Relaxed structures: AgTlTe

In AgTlTe, every Te atom was replaced by S or Se. Each began in the structure of AgTlTe, and the atoms and the lattice relaxed within its symmetry.

AgTlTe (Pnma), relaxed in r2SCAN+SOC (our DFT code):
{"group": "Pnma", "cell": {"a": 8.752, "b": 4.894, "c": 7.949}, "sites": [["Ag", "4c", 0.1658, 0.25, 0.586], ["Te", "4c", 0.1866, 0.75, 0.4002], ["Tl", "4c", 0.0125, 0.75, 0.8189]]}

AgTlTe (Pnma), relaxed in LDA (CP2K):
{"group": "Pnma", "cell": {"a": 8.607, "b": 4.791, "c": 7.686}, "sites": [["Ag", "4c", 0.1655, 0.25, 0.5931], ["Te", "4c", 0.1764, 0.75, 0.4032], ["Tl", "4c", 0.0292, 0.75, 0.8297]]}

AgTlS (Pnma), relaxed in r2SCAN+SOC (our DFT code):
{"group": "Pnma", "cell": {"a": 9.296, "b": 4.413, "c": 7.085}, "sites": [["Ag", "4c", 0.2384, 0.25, 0.5651], ["S", "4c", 0.1889, 0.75, 0.4075], ["Tl", "4c", 0.0024, 0.75, 0.7706]]}

AgTlSe (Pnma), relaxed in r2SCAN+SOC (our DFT code):
{"group": "Pnma", "cell": {"a": 8.419, "b": 4.65, "c": 7.553}, "sites": [["Ag", "4c", 0.1727, 0.25, 0.5851], ["Se", "4c", 0.18, 0.75, 0.3972], ["Tl", "4c", 0.0034, 0.75, 0.8193]]}

AgTlSe (Pnma), relaxed in LDA (CP2K):
{"group": "Pnma", "cell": {"a": 8.139, "b": 4.569, "c": 7.364}, "sites": [["Ag", "4c", 0.1737, 0.25, 0.59], ["Se", "4c", 0.1744, 0.75, 0.4016], ["Tl", "4c", 0.0167, 0.75, 0.8251]]}

AgTlSe (Pnma), held on the lattice of AgTlTe, relaxed in r2SCAN+SOC (our DFT code):
{"group": "Pnma", "cell": {"a": 8.761, "b": 4.897, "c": 7.937}, "sites": [["Ag", "4c", 0.25, 0.75, 0.0728], ["Se", "4c", 0.25, 0.75, 0.4138], ["Tl", "4c", 0, 0.25, 0.25]]}

AgTlSe (Pnma), held on the lattice of AgTlTe, relaxed in LDA (CP2K):
{"group": "Pnma", "cell": {"a": 8.617, "b": 4.788, "c": 7.684}, "sites": [["Ag", "4c", 0.25, 0.75, 0.067], ["Se", "4c", 0.2499, 0.25, 0.9107], ["Tl", "4c", 0.0002, 0.25, 0.2497]]}
